Relaxed structures: MgZn6O7

One point defect at a time was put into MgZn6O7: Zn vacancy (site 4 of 6); H interstitial. The perfect cell has 28 atoms. Its lattice was held, and the atoms relaxed.

MgZn6O7 (Cm), relaxed in r2SCAN:
{"group": "Cm", "cell": {"a": 14.008, "b": 3.225, "c": 7.882, "beta": 111.92}, "sites": [["Mg", "2a", 0.2135, 0.5, 0.1431], ["O", "2a", 0.0004, 0, 0.7507], ["O", "2a", 0.0716, 0.5, 0.4643], ["O", "2a", 0.1435, 0, 0.1779], ["O", "2a", 0.2146, 0.5, 0.8945], ["O", "2a", 0.2858, 0, 0.6063], ["O", "2a", 0.3562, 0.5, 0.3202], ["O", "2a", 0.4283, 0, 0.0358], ["Zn", "2a", 0.0721, 0.5, 0.7146], ["Zn", "2a", 0.1425, 0, 0.4271], ["Zn", "2a", 0.2852, 0, 0.8556], ["Zn", "2a", 0.3579, 0.5, 0.5715], ["Zn", "2a", 0.4285, 0, 0.2868], ["Zn", "2a", 0.5, 0.5, 0.0014]]}

A neutral Zn vacancy (site 4 of 6) in MgZn6O7 (Cm), 28-atom cell, spin-polarized, relaxed in r2SCAN:
27
Lattice="0 -6.4493 0 -7.0042 -1.6123 -0.0033 2.9457 -3.2247 -7.3114" pbc="T T T"
O 1.838 -8.065 -7.062
O 1.846 -4.832 -7.059
Mg -1.491 -9.678 -6.267
Mg -1.537 -6.445 -6.229
O -2.596 -8.077 -6.007
O -2.599 -4.821 -5.99
Zn 1.077 -8.039 -5.224
O 0.064 -6.438 -5.151
Zn 1.107 -4.853 -5.209
O 0.011 -3.229 -4.989
Zn -3.329 -8.078 -4.18
Zn -3.322 -4.826 -4.171
O -4.406 -6.446 -3.919
O -4.463 -3.234 -3.933
Zn -0.666 -3.221 -3.154
O -1.941 -8.263 -2.854
O -1.93 -4.64 -2.853
Zn -5.154 -6.467 -2.095
Zn -5.158 -3.208 -2.096
O -6.232 -4.841 -1.826
O -6.122 -8.062 -1.71
Zn -2.585 -4.824 -1.059
Zn -2.587 -1.625 -1.049
O -3.662 -6.443 -0.776
O -3.714 -3.231 -0.739
Zn -0.005 -6.444 -0.012
Zn -0.006 -3.227 -0.003

A neutral Zn vacancy (site 4 of 6) in MgZn6O7 (Cm), 28-atom cell, spin-polarized, relaxed in PBEsol:
27
Lattice="0 -6.4492 0 -6.9968 -1.6123 -0.0042 2.9416 -3.2246 -7.3072" pbc="T T T"
O 1.837 -8.071 -7.061
O 1.837 -4.826 -7.06
Mg -1.493 -9.676 -6.26
Mg -1.529 -6.447 -6.229
O -2.607 -8.074 -6.002
O -2.603 -4.825 -5.978
Zn 1.077 -8.038 -5.219
O 0.075 -6.442 -5.154
Zn 1.097 -4.854 -5.205
O 0.014 -3.226 -4.972
Zn -3.319 -8.07 -4.166
Zn -3.307 -4.831 -4.154
O -4.411 -6.443 -3.916
O -4.453 -3.235 -3.928
Zn -0.701 -3.218 -3.144
O -1.929 -8.222 -2.86
O -1.91 -4.68 -2.858
Zn -5.158 -6.465 -2.092
Zn -5.156 -3.208 -2.096
O -6.237 -4.839 -1.827
O -6.108 -8.062 -1.702
Zn -2.572 -4.831 -1.077
Zn -2.584 -1.622 -1.069
O -3.66 -6.44 -0.779
O -3.699 -3.238 -0.755
Zn 0 -6.447 -0.012
Zn -0.016 -3.225 0.001

A neutral H interstitial in MgZn6O7 (Cm), 28-atom cell, relaxed in r2SCAN:
29
Lattice="0 -6.4493 0 -7.0042 -1.6123 -0.0033 2.9457 -3.2247 -7.3114" pbc="T T T"
O 1.736 -8.059 -7.041
O 1.758 -4.838 -7.047
Mg -1.58 -9.671 -6.267
Mg -1.72 -6.446 -6.331
H 0.428 -6.452 -6.246
O -2.673 -8.079 -6.011
O -2.678 -4.813 -6.014
O 0.041 -6.445 -5.342
Zn 1.118 -8.216 -5.172
Zn 1.128 -4.682 -5.18
O -0.128 -3.228 -4.954
Zn -3.396 -8.063 -4.188
Zn -3.357 -4.83 -4.172
O -4.464 -6.44 -3.893
O -4.469 -3.229 -3.892
Zn -0.788 -3.224 -3.096
O -1.906 -8.065 -2.893
Zn -0.855 -6.46 -2.947
O -1.887 -4.843 -2.878
Zn -5.209 -6.44 -2.073
Zn -5.215 -3.235 -2.082
O 0.697 -6.449 -1.828
O 0.684 -3.225 -1.812
Zn -2.68 -4.846 -1.064
Zn -2.668 -1.607 -1.065
O -3.757 -6.454 -0.753
O -3.758 -3.224 -0.754
Zn -0.093 -6.434 -0.006
Zn -0.085 -3.238 -0.006

A neutral H interstitial in MgZn6O7 (Cm), 28-atom cell, relaxed in PBEsol:
29
Lattice="0 -6.4492 0 -6.9968 -1.6123 -0.0042 2.9416 -3.2246 -7.3072" pbc="T T T"
O 1.734 -8.058 -7.039
O 1.754 -4.837 -7.046
Mg -1.579 -9.672 -6.264
H 0.444 -6.451 -6.285
Mg -1.718 -6.448 -6.32
O -2.68 -8.082 -6.005
O -2.682 -4.814 -6.007
O 0.062 -6.446 -5.362
Zn 1.114 -8.211 -5.167
Zn 1.124 -4.685 -5.176
O -0.124 -3.227 -4.947
Zn -3.398 -8.065 -4.186
Zn -3.361 -4.832 -4.17
O -4.462 -6.443 -3.889
O -4.467 -3.23 -3.885
Zn -0.786 -3.221 -3.094
O -1.906 -8.065 -2.895
Zn -0.865 -6.458 -2.916
O -1.887 -4.838 -2.881
Zn -5.205 -6.437 -2.071
Zn -5.21 -3.236 -2.076
O 0.7 -6.449 -1.823
O 0.682 -3.225 -1.809
Zn -2.675 -4.846 -1.065
Zn -2.666 -1.607 -1.066
O -3.75 -6.453 -0.759
O -3.749 -3.224 -0.756
Zn -0.094 -6.434 -0.002
Zn -0.086 -3.236 -0.005
